Relaxed structures: CsCdBiBr6

Films of CsCdBiBr6 with (11-20) faces were cut to different thicknesses. Each has the bulk's composition, and bare surfaces. The in-plane lattice was held at the bulk's, and all atoms relaxed.

The (11-20) surface of CsCdBiBr6 (P312), 3.6 Å film, relaxed in HSE06:
9
Lattice="8.1416 0 0 0 12.7626 0 0 0 15.8151" pbc="T T F"
Br 4.813 0.145 6.087
Br 2.087 3.347 6.911
Br 2.048 9.293 7.16
Cd 4.071 2.142 7.908
Cs 0 6.028 7.908
Bi 4.071 10.93 7.908
Br 6.094 9.293 8.655
Br 6.054 3.347 8.904
Br 3.329 0.145 9.728

The (11-20) surface of CsCdBiBr6 (P312), 3.6 Å film, relaxed in PBEsol:
9
Lattice="7.9934 0 0 0 12.5748 0 0 0 15.8151" pbc="T T F"
Br 4.665 0.159 6.062
Br 1.984 3.279 6.97
Br 1.929 9.146 7.26
Cd 3.997 2.111 7.908
Cs 0 5.966 7.908
Bi 3.997 10.766 7.908
Br 6.064 9.146 8.555
Br 6.009 3.279 8.846
Br 3.328 0.159 9.753

The (11-20) surface of CsCdBiBr6 (P312), 3.6 Å film, relaxed in r2SCAN:
9
Lattice="8.1651 0 0 0 12.6648 0 0 0 15.8151" pbc="T T F"
Br 4.769 0.146 6.052
Br 2.042 3.296 6.992
Br 2.015 9.218 7.22
Cd 4.083 2.125 7.908
Cs 0 6.039 7.908
Bi 4.083 10.842 7.908
Br 6.15 9.218 8.595
Br 6.123 3.296 8.823
Br 3.396 0.146 9.763

The (11-20) surface of CsCdBiBr6 (P312), 10.9 Å film, relaxed in HSE06:
27
Lattice="8.1416 0 0 0 12.7626 0 0 0 23.076" pbc="T T F"
Br 3.676 3.704 6.001
Br 2.191 8.823 6.675
Br 2.22 0.049 7.008
Cs 0.857 5.374 7.486
Cd 4.145 2.122 7.918
Bi 3.685 10.68 7.919
Br 5.74 0.144 8.536
Br 5.907 3.975 9.38
Br 5.552 8.849 9.369
Br 2.359 2.653 9.925
Br 2.361 10.629 10.24
Br 2.449 6.497 10.528
Cs 0 0.465 11.538
Bi 4.071 4.407 11.538
Cd 4.071 8.522 11.538
Br 5.693 6.497 12.548
Br 5.78 10.629 12.836
Br 5.782 2.653 13.151
Br 2.234 3.975 13.696
Br 2.589 8.849 13.707
Br 2.402 0.144 14.54
Cd 3.996 2.122 15.158
Bi 4.457 10.68 15.157
Cs 7.284 5.374 15.59
Br 5.921 0.049 16.068
Br 5.951 8.823 16.401
Br 4.466 3.704 17.075

The (11-20) surface of CsCdBiBr6 (P312), 10.9 Å film, relaxed in PBEsol:
27
Lattice="7.9934 0 0 0 12.5748 0 0 0 23.076" pbc="T T F"
Br 4.002 3.698 6.063
Br 2.272 8.639 6.747
Br 2.389 0.125 6.981
Cs 1.125 5.214 7.428
Cd 4.262 2.058 7.959
Bi 3.763 10.513 7.995
Br 5.82 0.066 8.614
Br 5.57 8.709 9.421
Br 5.971 3.793 9.537
Br 2.373 2.633 9.828
Br 2.38 10.536 10.298
Br 2.424 6.452 10.472
Cs 0 0.647 11.538
Bi 3.997 4.349 11.538
Cd 3.997 8.454 11.538
Br 5.569 6.452 12.604
Br 5.614 10.536 12.778
Br 5.621 2.633 13.248
Br 2.022 3.793 13.539
Br 2.423 8.709 13.655
Br 2.174 0.066 14.462
Cd 3.731 2.058 15.117
Bi 4.231 10.513 15.081
Cs 6.868 5.214 15.648
Br 5.605 0.125 16.095
Br 5.721 8.639 16.329
Br 3.991 3.698 17.013

The (11-20) surface of CsCdBiBr6 (P312), 10.9 Å film, relaxed in r2SCAN:
27
Lattice="8.1651 0 0 0 12.6648 0 0 0 23.076" pbc="T T F"
Br 3.754 3.72 6.049
Br 2.181 8.704 6.794
Br 2.278 0.078 7.027
Cs 0.837 5.272 7.511
Cd 4.177 2.093 7.945
Bi 3.745 10.576 7.949
Br 5.784 0.121 8.609
Br 5.957 3.93 9.411
Br 5.605 8.748 9.35
Br 2.377 2.631 9.935
Br 2.452 10.603 10.307
Br 2.463 6.495 10.495
Cs 0 0.477 11.538
Bi 4.083 4.4 11.538
Cd 4.083 8.492 11.538
Br 5.702 6.495 12.581
Br 5.713 10.603 12.769
Br 5.788 2.631 13.141
Br 2.208 3.93 13.666
Br 2.56 8.748 13.726
Br 2.381 0.121 14.467
Cd 3.988 2.093 15.131
Bi 4.421 10.576 15.127
Cs 7.328 5.272 15.565
Br 5.888 0.078 16.049
Br 5.984 8.704 16.282
Br 4.411 3.72 17.027

The (11-20) surface of CsCdBiBr6 (P312), 14.5 Å film, relaxed in HSE06:
36
Lattice="8.1416 0 0 0 12.7626 0 0 0 26.7065" pbc="T T F"
Br 1.412 8.946 6.395
Br 2.029 3.994 6.722
Br 1.061 0.026 7.355
Br 4.819 0.262 7.638
Bi 2.785 10.699 7.86
Cd 3.061 2.155 8.084
Cs 7.786 6.289 8.235
Br 4.941 8.839 8.933
Br 5.42 3.694 9.28
Br 1.668 10.279 10.251
Cs 7.161 0.276 10.428
Br 2.246 2.122 10.655
Br 2.295 6.313 10.724
Cd 4.024 8.372 11.424
Bi 4.032 4.219 11.682
Br 5.767 6.397 12.247
Br 5.489 10.466 12.456
Br 5.733 2.37 13.049
Br 2.409 8.751 13.657
Br 2.653 4.084 14.25
Br 2.374 0.015 14.459
Bi 4.109 10.601 15.025
Cd 4.118 1.991 15.283
Br 5.846 12.694 15.983
Br 5.896 8.503 16.052
Cs 0.981 6.658 16.279
Br 6.474 3.898 16.456
Br 2.721 10.076 17.426
Br 3.201 2.457 17.773
Cs 0.356 12.671 18.472
Cd 5.08 8.537 18.622
Bi 5.357 4.318 18.846
Br 3.322 6.644 19.069
Br 7.081 6.407 19.351
Br 6.113 10.376 19.985
Br 6.73 2.565 20.312

The (11-20) surface of CsCdBiBr6 (P312), 14.5 Å film, relaxed in PBEsol:
36
Lattice="7.9934 0 0 0 12.5748 0 0 0 26.7065" pbc="T T F"
Br 1.377 8.754 6.557
Br 1.985 3.993 6.904
Br 1.005 0.076 7.487
Br 4.743 0.219 7.658
Bi 2.766 10.545 7.98
Cd 2.962 2.082 8.191
Cs 7.575 6.182 8.358
Br 4.93 8.789 8.98
Br 5.34 3.531 9.282
Cs 6.999 0.254 10.449
Br 1.736 10.173 10.444
Br 2.239 6.243 10.699
Br 2.214 2.011 10.762
Cd 3.899 8.299 11.432
Bi 3.967 4.155 11.674
Br 5.702 6.358 12.164
Br 5.392 10.337 12.484
Br 5.668 2.311 13.028
Br 2.325 8.598 13.678
Br 2.602 4.05 14.222
Br 2.292 0.071 14.543
Bi 4.026 10.442 15.032
Cd 4.095 2.011 15.274
Br 5.779 8.299 15.944
Br 5.755 12.53 16.007
Br 6.257 3.885 16.263
Cs 0.995 6.542 16.257
Br 2.653 9.819 17.425
Br 3.063 2.501 17.727
Cs 0.418 12.469 18.349
Cd 5.031 8.369 18.515
Bi 5.227 4.258 18.727
Br 3.251 6.506 19.049
Br 6.988 6.364 19.219
Br 6.008 10.28 19.803
Br 6.617 2.466 20.15

The (11-20) surface of CsCdBiBr6 (P312), 14.5 Å film, relaxed in r2SCAN:
36
Lattice="8.1651 0 0 0 12.6648 0 0 0 26.7065" pbc="T T F"
Br 1.452 8.812 6.487
Br 2.016 4.028 6.87
Br 1.061 0.059 7.405
Br 4.832 0.235 7.606
Bi 2.818 10.618 7.916
Cd 3.052 2.114 8.134
Cs 7.727 6.269 8.355
Br 5.02 8.851 8.95
Br 5.441 3.59 9.255
Cs 7.168 0.247 10.401
Br 1.748 10.221 10.364
Br 2.283 2.033 10.726
Br 2.336 6.267 10.655
Cd 3.993 8.347 11.421
Bi 4.061 4.176 11.664
Br 5.809 6.386 12.18
Br 5.469 10.432 12.47
Br 5.755 2.301 13.023
Br 2.41 8.633 13.684
Br 2.696 4.1 14.237
Br 2.356 0.054 14.527
Bi 4.104 10.509 15.042
Cd 4.173 2.015 15.286
Br 5.882 8.365 15.98
Br 5.83 12.599 16.052
Br 6.417 3.888 16.343
Cs 0.997 6.579 16.305
Br 2.724 9.923 17.451
Br 3.145 2.518 17.756
Cs 0.438 12.601 18.351
Cd 5.113 8.447 18.573
Bi 5.347 4.286 18.791
Br 3.333 6.568 19.1
Br 7.104 6.391 19.302
Br 6.149 10.361 19.837
Br 6.713 2.48 20.22
